Relaxed structures: Mg2YBiO6

In Mg2YBiO6, one Bi atom in 4 was replaced by Sn, Sb or W. All runs used one cell of 40 atoms, in which the atoms and the lattice relaxed.

Sn substituting for Bi in Mg2YBiO6 (R3), 1 in 4, spin-polarized, relaxed in r2SCAN:
{"group": "R3", "cell": {"a": 10.783, "c": 14.432}, "sites": [["Bi", "9b", 0.0007, 0.5009, 0.5117], ["Mg", "3a", 0, 0, 0.2154], ["Mg", "3a", 0, 0, 0.7161], ["Mg", "9b", 0.0038, 0.5007, 0.2148], ["Mg", "9b", 0.1666, 0.8312, 0.0535], ["O", "9b", 0.0032, 0.3472, 0.1165], ["O", "9b", 0.0034, 0.8476, 0.1164], ["O", "9b", 0.0113, 0.1487, 0.6116], ["O", "9b", 0.0119, 0.6958, 0.9455], ["O", "9b", 0.0125, 0.8344, 0.4498], ["O", "9b", 0.0133, 0.1967, 0.9455], ["O", "9b", 0.17, 0.6805, 0.4486], ["O", "9b", 0.181, 0.0319, 0.2793], ["Sn", "3a", 0, 0, 0.5106], ["Y", "3a", 0, 0, 0.9998], ["Y", "9b", 0.0023, 0.5015, 0.0011]]}

Sn substituting for Bi in Mg2YBiO6 (R3), 1 in 4, spin-polarized, relaxed in PBEsol:
{"group": "R3", "cell": {"a": 10.788, "c": 14.407}, "sites": [["Bi", "9b", 0.0008, 0.501, 0.5113], ["Mg", "3a", 0, 0, 0.2156], ["Mg", "3a", 0, 0, 0.7159], ["Mg", "9b", 0.0042, 0.5009, 0.2152], ["Mg", "9b", 0.1666, 0.831, 0.0536], ["O", "9b", 0.0032, 0.3481, 0.1161], ["O", "9b", 0.0034, 0.8487, 0.1159], ["O", "9b", 0.0102, 0.1487, 0.6118], ["O", "9b", 0.0121, 0.6951, 0.9458], ["O", "9b", 0.0134, 0.1961, 0.946], ["O", "9b", 0.0137, 0.8347, 0.4492], ["O", "9b", 0.1703, 0.6818, 0.4484], ["O", "9b", 0.1811, 0.0311, 0.2796], ["Sn", "3a", 0, 0, 0.5106], ["Y", "3a", 0, 0, 0.9998], ["Y", "9b", 0.0018, 0.5011, 0.0011]]}

Sb substituting for Bi in Mg2YBiO6 (R3), 1 in 4, relaxed in r2SCAN:
{"group": "R3", "cell": {"a": 10.763, "c": 14.43}, "sites": [["Bi", "9b", 0.0007, 0.5012, 0.5121], ["Mg", "3a", 0, 0, 0.2158], ["Mg", "3a", 0, 0, 0.7176], ["Mg", "9b", 0.0039, 0.5007, 0.2152], ["Mg", "9b", 0.1681, 0.8313, 0.0537], ["O", "9b", 0.0015, 0.3465, 0.1156], ["O", "9b", 0.0047, 0.8474, 0.1168], ["O", "9b", 0.009, 0.1461, 0.6079], ["O", "9b", 0.0118, 0.8422, 0.4506], ["O", "9b", 0.0119, 0.6953, 0.9462], ["O", "9b", 0.0131, 0.1966, 0.9456], ["O", "9b", 0.1691, 0.6819, 0.4485], ["O", "9b", 0.181, 0.0318, 0.2791], ["Sb", "3a", 0, 0, 0.515], ["Y", "3a", 0, 0, 0.0007], ["Y", "9b", 0.0022, 0.5004, 0.0005]]}

Sb substituting for Bi in Mg2YBiO6 (R3), 1 in 4, relaxed in PBEsol:
{"group": "R3", "cell": {"a": 10.767, "c": 14.417}, "sites": [["Bi", "9b", 0.0006, 0.5011, 0.5118], ["Mg", "3a", 0, 0, 0.2159], ["Mg", "3a", 0, 0, 0.7177], ["Mg", "9b", 0.0038, 0.5008, 0.2155], ["Mg", "9b", 0.1679, 0.8313, 0.0537], ["O", "9b", 0.0016, 0.3476, 0.1152], ["O", "9b", 0.0045, 0.8484, 0.1162], ["O", "9b", 0.0082, 0.1461, 0.6083], ["O", "9b", 0.0121, 0.6945, 0.9466], ["O", "9b", 0.0129, 0.842, 0.4501], ["O", "9b", 0.0132, 0.196, 0.946], ["O", "9b", 0.1692, 0.683, 0.4483], ["O", "9b", 0.181, 0.0309, 0.2793], ["Sb", "3a", 0, 0, 0.5146], ["Y", "3a", 0, 0, 0.0007], ["Y", "9b", 0.002, 0.5002, 0.0008]]}

W substituting for Bi in Mg2YBiO6 (R3), 1 in 4, spin-polarized, relaxed in r2SCAN:
{"group": "R3", "cell": {"a": 10.798, "c": 14.367}, "sites": [["Bi", "9b", 0.166, 0.8317, 0.8425], ["Mg", "3a", 0, 0, 0.2178], ["Mg", "3a", 0, 0, 0.7195], ["Mg", "9b", 0.1646, 0.3341, 0.5497], ["Mg", "9b", 0.1652, 0.3344, 0.0502], ["O", "9b", 0.0077, 0.3539, 0.1164], ["O", "9b", 0.0084, 0.8513, 0.4522], ["O", "9b", 0.0099, 0.6928, 0.9467], ["O", "9b", 0.0122, 0.1442, 0.6069], ["O", "9b", 0.0136, 0.8531, 0.1185], ["O", "9b", 0.014, 0.1976, 0.9474], ["O", "9b", 0.1725, 0.6887, 0.4482], ["O", "9b", 0.1809, 0.0328, 0.2815], ["W", "3a", 0, 0, 0.5125], ["Y", "3a", 0, 0, 0.0018], ["Y", "9b", 0.1643, 0.3345, 0.3306]]}

W substituting for Bi in Mg2YBiO6 (R3), 1 in 4, spin-polarized, relaxed in PBEsol:
{"group": "R3", "cell": {"a": 10.794, "c": 14.356}, "sites": [["Bi", "9b", 0.1661, 0.8317, 0.8425], ["Mg", "3a", 0, 0, 0.2181], ["Mg", "3a", 0, 0, 0.7198], ["Mg", "9b", 0.1645, 0.3338, 0.55], ["Mg", "9b", 0.1656, 0.3345, 0.0504], ["O", "9b", 0.0074, 0.3545, 0.116], ["O", "9b", 0.0097, 0.8522, 0.4516], ["O", "9b", 0.0099, 0.6918, 0.947], ["O", "9b", 0.0106, 0.1436, 0.6068], ["O", "9b", 0.0132, 0.8539, 0.1181], ["O", "9b", 0.0142, 0.1967, 0.9477], ["O", "9b", 0.1721, 0.6893, 0.4478], ["O", "9b", 0.181, 0.032, 0.2818], ["W", "3a", 0, 0, 0.5125], ["Y", "3a", 0, 0, 0.0021], ["Y", "9b", 0.1642, 0.3346, 0.331]]}
